Relaxed structures: Na2TaNbO6

One point defect at a time was put into Na2TaNbO6: Na vacancy (site 2 of 2); Nb interstitial. The perfect cell has 30 atoms. Its lattice was held, and the atoms relaxed.

Na2TaNbO6 (C2), relaxed in r2SCAN (VASP):
{"group": "C2", "cell": {"a": 5.163, "b": 9.658, "c": 5.514, "beta": 102.01}, "sites": [["Na", "2b", 0, 0.3553, 0.5], ["Na", "2b", 0, 0.6452, 0.5], ["Nb", "2a", 0, 0.8403, 0], ["O", "4c", 0.1808, 0.0002, 0.1955], ["O", "4c", 0.2462, 0.7929, 0.7866], ["O", "4c", 0.2466, 0.2069, 0.7853], ["Ta", "2a", 0, 0.1593, 0]]}

A neutral Na vacancy (site 2 of 2) in Na2TaNbO6 (C2), 30-atom cell, spin-polarized, relaxed in r2SCAN (VASP):
{"group": "C2", "cell": {"a": 11.161, "b": 9.658, "c": 8.301, "beta": 115.63}, "sites": [["Na", "2b", 0, 0.5666, 0.5], ["Na", "4c", 0.1643, 0.3107, 0.8255], ["Na", "4c", 0.1659, 0.0182, 0.8336], ["Nb", "2a", 0, 0.8223, 0], ["Nb", "4c", 0.1675, 0.3244, 0.3355], ["O", "4c", 0.0106, 0.8699, 0.235], ["O", "4c", 0.0111, 0.4585, 0.2363], ["O", "4c", 0.0364, 0.1655, 0.2797], ["O", "4c", 0.1254, 0.6643, 0.0521], ["O", "4c", 0.1525, 0.957, 0.1002], ["O", "4c", 0.1551, 0.372, 0.0967], ["O", "4c", 0.18, 0.9629, 0.5761], ["O", "4c", 0.1806, 0.3741, 0.5681], ["O", "4c", 0.2156, 0.6637, 0.6161], ["Ta", "2a", 0, 0.5037, 0], ["Ta", "4c", 0.1612, 0.0066, 0.3406]]}

A neutral Na vacancy (site 2 of 2) in Na2TaNbO6 (C2), 30-atom cell, spin-polarized, relaxed in PBEsol (VASP):
{"group": "C2", "cell": {"a": 11.259, "b": 9.636, "c": 8.325, "beta": 116.1}, "sites": [["Na", "2b", 0, 0.5736, 0.5], ["Na", "4c", 0.1644, 0.3104, 0.8274], ["Na", "4c", 0.1654, 0.0146, 0.829], ["Nb", "2a", 0, 0.8234, 0], ["Nb", "4c", 0.1676, 0.3244, 0.3369], ["O", "4c", 0.0105, 0.8714, 0.2328], ["O", "4c", 0.0115, 0.4591, 0.2363], ["O", "4c", 0.0377, 0.1653, 0.2799], ["O", "4c", 0.1247, 0.664, 0.0547], ["O", "4c", 0.1531, 0.3709, 0.098], ["O", "4c", 0.1548, 0.9563, 0.099], ["O", "4c", 0.1793, 0.3749, 0.569], ["O", "4c", 0.1824, 0.9615, 0.5731], ["O", "4c", 0.2165, 0.6649, 0.6169], ["Ta", "2a", 0, 0.5051, 0], ["Ta", "4c", 0.1607, 0.0054, 0.3351]]}

A neutral Nb interstitial in Na2TaNbO6 (C2), 30-atom cell, spin-polarized, relaxed in r2SCAN (VASP):
31
Lattice="4.8288 -4.9507 2.5758 -4.8288 -4.9507 2.5758 0 -6.64 -4.9816" pbc="T T T"
O 0.075 -7.461 -4.116
Na -1.251 -8.83 -2.557
Ta 3.397 -11.437 -2.481
Nb -3.096 -11.528 -2.37
Na 1.481 -8.884 -2.29
O 1.972 -6.947 -1.307
O -1.972 -12.703 -1.181
O 2.053 -12.564 -1.203
O 2.924 -10.196 -1.165
O -3.026 -9.82 -1.207
O -1.673 -7.137 -1.189
O -0.032 -4.59 -1.026
O -0.043 -10.293 -0.883
Nb -3.385 -8.02 -0.336
Ta -1.675 -10.99 -0.184
Ta -1.464 -5.517 -0.087
Na 3.258 -8.357 -0.02
Nb 1.676 -5.583 -0.006
Na 0.425 -2.733 -0.037
Nb 1.507 -11.318 0.127
O 0.097 -6.351 0.882
O -2.878 -6.543 1.111
O -0.062 -12.14 1.154
O -2.191 -9.425 1.193
O 2.959 -6.394 1.223
O 1.983 -4.035 1.233
O 1.957 -9.73 1.34
O -1.821 -4.118 1.276
Na -1.267 -7.744 2.482
Na 1.455 -7.746 2.558
O 0.019 -8.946 4.146

A neutral Nb interstitial in Na2TaNbO6 (C2), 30-atom cell, spin-polarized, relaxed in PBEsol (VASP):
31
Lattice="4.8181 -5.0009 2.5853 -4.8181 -5.0009 2.5853 0 -6.6863 -4.9596" pbc="T T T"
O 0.072 -7.518 -4.099
Na -1.247 -8.914 -2.559
Nb -3.104 -11.615 -2.342
Na 1.521 -8.946 -2.261
O 1.993 -6.98 -1.288
O -1.976 -12.774 -1.152
O 2.057 -12.67 -1.178
O -3.033 -9.891 -1.205
O -1.652 -7.211 -1.174
O 2.906 -10.304 -1.124
O -0.034 -4.643 -0.996
O -0.031 -10.402 -0.831
Nb -3.334 -8.1 -0.326
Ta -1.683 -11.058 -0.152
Ta -1.475 -5.581 -0.072
Na 0.411 -2.75 -0.053
Na 3.258 -8.423 -0.002
Nb 1.655 -5.614 0.006
Nb 1.515 -11.426 0.165
O 0.098 -6.404 0.891
O -2.887 -6.604 1.115
O -0.025 -12.265 1.204
O -2.219 -9.489 1.198
O 2.938 -6.438 1.237
O 1.981 -4.077 1.24
O -1.821 -4.179 1.289
O 1.949 -9.834 1.36
Na -1.29 -7.81 2.518
Ta 3.378 -4.865 2.514
Na 1.454 -7.826 2.585
O 0.022 -9.054 4.178
